Relaxed structures: Ag5Sn

The amount of Pb in Ag5Sn was varied, by putting it in place of one Sn atom in cells of 48 and 24 atoms. In each cell the atoms and the lattice relaxed.

Ag5Sn (R32), relaxed in AM05 (VASP):
{"group": "R32", "cell": {"a": 5.053, "c": 14.296}, "sites": [["Ag", "6c", 0, 0, 0.1675], ["Ag", "9d", 0, 0.6696, 0], ["Sn", "3b", 0, 0, 0.5]]}

Pb substituting for Sn in Ag5Sn (R32), 12.5% Pb, relaxed in r2SCAN (our DFT code):
{"group": "R32", "cell": {"a": 10.247, "c": 29.035}, "sites": [["Ag", "6c", 0, 0, 0.1669], ["Ag", "6c", 0, 0, 0.3332], ["Ag", "18f", 0.0001, 0.8334, 0.0832], ["Ag", "18f", 0.0006, 0.5001, 0.6665], ["Ag", "18f", 0.0011, 0.3317, 0.583], ["Ag", "18f", 0.0012, 0.8355, 0.7499], ["Ag", "18f", 0.0014, 0.8307, 0.5844], ["Ag", "18f", 0.0041, 0.5025, 0.8331], ["Pb", "3b", 0, 0, 0.5], ["Sn", "3a", 0, 0, 0], ["Sn", "9d", 0, 0.4992, 0], ["Sn", "9e", 0, 0.4998, 0.5]]}

Pb substituting for Sn in Ag5Sn (R32), 12.5% Pb, relaxed in PBEsol (our DFT code):
{"group": "R32", "cell": {"a": 10.118, "c": 28.706}, "sites": [["Ag", "6c", 0, 0, 0.1664], ["Ag", "6c", 0, 0, 0.3336], ["Ag", "18f", 0.0005, 0.5001, 0.6661], ["Ag", "18f", 0.0007, 0.8335, 0.0832], ["Ag", "18f", 0.0011, 0.8357, 0.7499], ["Ag", "18f", 0.0012, 0.3361, 0.2498], ["Ag", "18f", 0.0016, 0.8309, 0.5844], ["Ag", "18f", 0.0037, 0.5023, 0.8336], ["Pb", "3b", 0, 0, 0.5], ["Sn", "3a", 0, 0, 0], ["Sn", "9d", 0, 0.4994, 0], ["Sn", "9e", 0, 0.4997, 0.5]]}

Pb substituting for Sn in Ag5Sn (R32), 25% Pb, relaxed in r2SCAN (our DFT code):
{"group": "R32", "cell": {"a": 10.268, "c": 14.527}, "sites": [["Ag", "6c", 0, 0, 0.1667], ["Ag", "9d", 0, 0.1647, 0], ["Ag", "9d", 0, 0.6637, 0], ["Ag", "18f", 0.0007, 0.1697, 0.3314], ["Ag", "18f", 0.0035, 0.5015, 0.8326], ["Pb", "3b", 0, 0, 0.5], ["Sn", "9e", 0, 0.5008, 0.5]]}

Pb substituting for Sn in Ag5Sn (R32), 25% Pb, relaxed in PBEsol (our DFT code):
{"group": "R32", "cell": {"a": 10.138, "c": 14.36}, "sites": [["Ag", "6c", 0, 0, 0.1677], ["Ag", "9d", 0, 0.1642, 0], ["Ag", "9d", 0, 0.6636, 0], ["Ag", "18f", 0.0009, 0.1699, 0.3314], ["Ag", "18f", 0.0033, 0.5013, 0.8318], ["Pb", "3b", 0, 0, 0.5], ["Sn", "9e", 0, 0.5009, 0.5]]}

Pb substituting for Sn in Ag5Sn (R32), 25% Pb, relaxed in AM05 (VASP):
{"group": "R32", "cell": {"a": 10.136, "c": 14.354}, "sites": [["Ag", "6c", 0, 0, 0.1676], ["Ag", "9d", 0, 0.1643, 0], ["Ag", "9d", 0, 0.6637, 0], ["Ag", "18f", 0.0009, 0.1698, 0.3314], ["Ag", "18f", 0.0033, 0.5014, 0.8318], ["Pb", "3b", 0, 0, 0.5], ["Sn", "9e", 0, 0.5008, 0.5]]}

Pb substituting for Sn in Ag5Sn (R32), 25% Pb, relaxed in HSE06 (our DFT code):
{"group": "R32", "cell": {"a": 10.328, "c": 14.613}, "sites": [["Ag", "6c", 0, 0, 0.1665], ["Ag", "9d", 0, 0.1652, 0], ["Ag", "9d", 0, 0.6645, 0], ["Ag", "18f", 0.0001, 0.1691, 0.3314], ["Ag", "18f", 0.0035, 0.5015, 0.833], ["Pb", "3b", 0, 0, 0.5], ["Sn", "9e", 0, 0.5008, 0.5]]}
